Crystal record: Ir2AgRh3Ni2Al8 (Amm2)

This crystal was derived from IrPt2NiAl4 (I4mm; itself made from NiAl by substitution) by replacing 25% of the Pt by Ag in an ordered pattern, then replacing Pt by Rh.

Structure relaxed by r2SCAN in the program VASP. Also run on that structure: the hybrid HSE06 (VASP). Relaxed separately: the machine-learned potential MACE-MPA-0.

Computing times, on virtual CPUs of a shared Intel Xeon server
Method | k-points | One run
r2SCAN (VASP) | 6×6×6 | not given
r2SCAN (GPAW) | 6×6×6 | 8.8 min on 8 CPUs
TM (VASP) | 6×6×6 | not given
r2SCAN+rVV10 (VASP) | 6×6×6 | not given
HSE06 (VASP) | 6×6×6 | not given
MACE-MPA-0 | n/a | under 1 s on 1 CPU
One run is the wall time to compute the 16-atom cell from scratch, at fixed geometry with those k-points, plus any analysis of its bands, orbitals and charges, which differs between methods. HSE06 (VASP) takes its exact exchange from every second k-point along each axis.

The properties listed below are for a state with no moment on Ni. HSE06 tends to make a metal's bands too wide and its moments too large, so a GGA is often nearer to measurement. The density of states is a broadened average over interpolated bands, and can be 20% or more from the value at the Fermi level itself.

Property | r2SCAN | HSE06 | MACE-MPA-0
Formation energy (eV/atom) | −0.838 | n/a | −0.788
Volume per atom (Å³) | 13.27 | n/a | 13.54
Bulk modulus (GPa) | n/a | n/a | 183
Density of states within 0.4 eV of E_F (states/eV per atom) | 0.38 | 0.27 | n/a

It has no band gap in r2SCAN. It has none in HSE06 either.

At 0 K, MACE-MPA-0 finds no imaginary vibration at the zone centre.

The crystal is orthorhombic (Amm2). Its primitive cell in extended XYZ format, in Å:
16
Lattice="-4.1822 4.1822 0 -4.1899 -4.1899 0 2.0949 2.0949 6.06" pbc="T T T"
Al -6.244 0.005 1.511
Al -2.128 -0.012 1.511
Al -4.195 2.054 1.511
Al -4.177 -2.062 1.511
Al -4.14 2.099 4.552
Al -0.043 2.083 4.552
Al -2.099 4.14 4.552
Al -2.083 0.043 4.552
Ni 0 0 6.056
Ni -4.186 -0.004 6.051
Ir 0 0 3.029
Ir -4.186 -0.004 3.068
Ag -2.095 -2.095 6.047
Rh -4.186 -0.004 0.009
Rh -2.091 2.091 3
Rh -2.095 -2.095 3.031